Relaxed structures: Li2YScSe4

In Li2YScSe4, a fraction x of the Se atoms was replaced by S. Every composition used one cell of 8 atoms with 4 of these sites, and the atoms and the lattice relaxed.

Li2YScSe4 (P2/m), relaxed in BLYP (Quantum ESPRESSO):
{"group": "P2/m", "cell": {"a": 6.991, "b": 4.038, "c": 7.0, "beta": 109.42}, "sites": [["Li", "1a", 0, 0, 0], ["Li", "1e", 0.5, 0.5, 0], ["Sc", "1g", 0.5, 0, 0.5], ["Se", "2m", 0.2595, 0, 0.7462], ["Se", "2n", 0.2636, 0.5, 0.2597], ["Y", "1f", 0, 0.5, 0.5]]}

Li2YScSe4 (P2/m), relaxed in r2SCAN+D3(BJ)-ATM (our DFT code):
{"group": "P2/m", "cell": {"a": 6.778, "b": 3.943, "c": 6.829, "beta": 109.58}, "sites": [["Li", "1a", 0, 0, 0], ["Li", "1f", 0, 0.5, 0.5], ["Sc", "1g", 0.5, 0, 0.5], ["Se", "2m", 0.2481, 0, 0.7383], ["Se", "2n", 0.2543, 0.5, 0.2622], ["Y", "1e", 0.5, 0.5, 0]]}

Li2YScSe3S (Pm), relaxed in PBEsol (our DFT code):
{"group": "Pm", "cell": {"a": 6.671, "b": 3.874, "c": 6.72, "beta": 109.98}, "sites": [["Li", "1a", 0.9966, 0, 0.9958], ["Li", "1b", 0.0093, 0.5, 0.5097], ["S", "1a", 0.2603, 0, 0.7386], ["Sc", "1a", 0.4953, 0, 0.5009], ["Se", "1a", 0.7511, 0, 0.2637], ["Se", "1b", 0.2456, 0.5, 0.2583], ["Se", "1b", 0.7497, 0.5, 0.7392], ["Y", "1b", 0.4922, 0.5, 0.9938]]}

Li2YScSe2S2 (P2/m), relaxed in PBEsol (our DFT code):
{"group": "P2/m", "cell": {"a": 6.602, "b": 3.838, "c": 6.66, "beta": 110.23}, "sites": [["Li", "1a", 0, 0, 0], ["Li", "1f", 0, 0.5, 0.5], ["S", "2m", 0.2624, 0, 0.7382], ["Sc", "1g", 0.5, 0, 0.5], ["Se", "2n", 0.2426, 0.5, 0.2577], ["Y", "1e", 0.5, 0.5, 0]]}

Li2YScSe2S2 (P2/m), relaxed in BLYP (Quantum ESPRESSO):
{"group": "P2/m", "cell": {"a": 6.86, "b": 3.95, "c": 6.865, "beta": 110.26}, "sites": [["Li", "1a", 0, 0, 0], ["Li", "1e", 0.5, 0.5, 0], ["S", "2m", 0.2601, 0, 0.7294], ["Sc", "1g", 0.5, 0, 0.5], ["Se", "2n", 0.258, 0.5, 0.2469], ["Y", "1f", 0, 0.5, 0.5]]}

Li2YScSe2S2 (P2/m), relaxed in r2SCAN+D3(BJ)-ATM (our DFT code):
{"group": "P2/m", "cell": {"a": 6.642, "b": 3.864, "c": 6.708, "beta": 110.24}, "sites": [["Li", "1a", 0, 0, 0], ["Li", "1f", 0, 0.5, 0.5], ["S", "2m", 0.263, 0, 0.7385], ["Sc", "1g", 0.5, 0, 0.5], ["Se", "2n", 0.2432, 0.5, 0.2577], ["Y", "1e", 0.5, 0.5, 0]]}

Li2YScSeS3 (Pm), relaxed in PBEsol (our DFT code):
{"group": "Pm", "cell": {"a": 6.507, "b": 3.796, "c": 6.592, "beta": 110.23}, "sites": [["Li", "1a", 0.0004, 0, 0.9775], ["Li", "1b", 0.996, 0.5, 0.5097], ["S", "1a", 0.2592, 0, 0.7418], ["S", "1a", 0.747, 0, 0.2683], ["S", "1b", 0.744, 0.5, 0.7382], ["Sc", "1a", 0.5048, 0, 0.5046], ["Se", "1b", 0.2409, 0.5, 0.257], ["Y", "1b", 0.5078, 0.5, 0.0029]]}

Li2YScS4 (P2/m), relaxed in r2SCAN (our DFT code):
{"group": "P2/m", "cell": {"a": 6.508, "b": 3.803, "c": 6.587, "beta": 109.71}, "sites": [["Li", "1a", 0, 0, 0], ["Li", "1f", 0, 0.5, 0.5], ["S", "2m", 0.2524, 0, 0.7389], ["S", "2n", 0.2583, 0.5, 0.2638], ["Sc", "1g", 0.5, 0, 0.5], ["Y", "1e", 0.5, 0.5, 0]]}

Li2YScS4 (P2/m), relaxed in BLYP (Quantum ESPRESSO):
{"group": "P2/m", "cell": {"a": 6.648, "b": 3.865, "c": 6.692, "beta": 109.61}, "sites": [["Li", "1a", 0, 0, 0], ["Li", "1f", 0, 0.5, 0.5], ["S", "2m", 0.2556, 0, 0.7403], ["S", "2n", 0.2612, 0.5, 0.2644], ["Sc", "1g", 0.5, 0, 0.5], ["Y", "1e", 0.5, 0.5, 0]]}
